Computed properties of Y2Rh4Al3Ga (Amm2)

This crystal was modelled from YRh2Ga2 (I4/mmm) by replacing 75% of the Ga by Al in an ordered pattern.

Method
We optimised the atoms and lattice with plane-wave r2SCAN in our DFT code, keeping the symmetry. For comparison we relaxed it with PBEsol (our DFT code) and the machine-learned potential PET-MAD-S 1.6.

Computing times, on virtual CPUs of a shared AMD EPYC server
Method | k-points | One run
r2SCAN (our DFT code) | 6×6×5 | 85 s on 1 CPU
PBEsol (our DFT code) | 6×6×5 | 57 s on 1 CPU
rSCAN (VASP) | 6×6×5 | not given
PET-MAD-S 1.6 | n/a | under 1 s on 1 CPU
One run is the wall time to compute the 10-atom cell from scratch, at fixed geometry with those k-points, plus any analysis of its bands, orbitals and charges, which differs between methods.

The density of states is a broadened average over interpolated bands, and can be 20% or more from the value at the Fermi level itself.

Structure
The crystal is orthorhombic (Amm2). Its primitive cell in POSCAR format:
Y2Rh4Al3Ga
1.0
2.1213 -2.1213 -4.9375
-2.1213 2.1213 -4.9375
4.238 4.238 0
Al Ga Y Rh
3 1 2 4
Direct
0.6358 0.6358 0
0.1301 0.1301 0.5
0.8615 0.8615 0.5
0.3781 0.3781 0
0.9947 0.9947 0
0.5019 0.5019 0.5
0.0031 0.4958 0.751
0.4958 0.0031 0.249
0.0031 0.4958 0.249
0.4958 0.0031 0.751

Stability
At 0 K, r2SCAN finds no imaginary vibration at the zone centre. Its r2SCAN energy of mixing from YRh2Ga2 and YRh2Al2 in the I4/mmm structure is −5 meV/atom.

Properties
Formation energy (eV/atom): r2SCAN gives −0.927, PBEsol gives −0.832, PET-MAD-S 1.6 gives −0.935
Volume per atom (Å³): r2SCAN gives 17.76, PBEsol gives 17.44, PET-MAD-S 1.6 gives 17.67
Bulk modulus (GPa): PBEsol gives 127, PET-MAD-S 1.6 gives 123
Density of states within 0.4 eV of E_F (states/eV per atom): r2SCAN gives 0.46, PBEsol gives 0.48
Shear modulus (GPa): PBEsol gives 45, PET-MAD-S 1.6 gives 48

It has no band gap in r2SCAN, and the states at the Fermi level are mainly Y d, Al p and Rh d.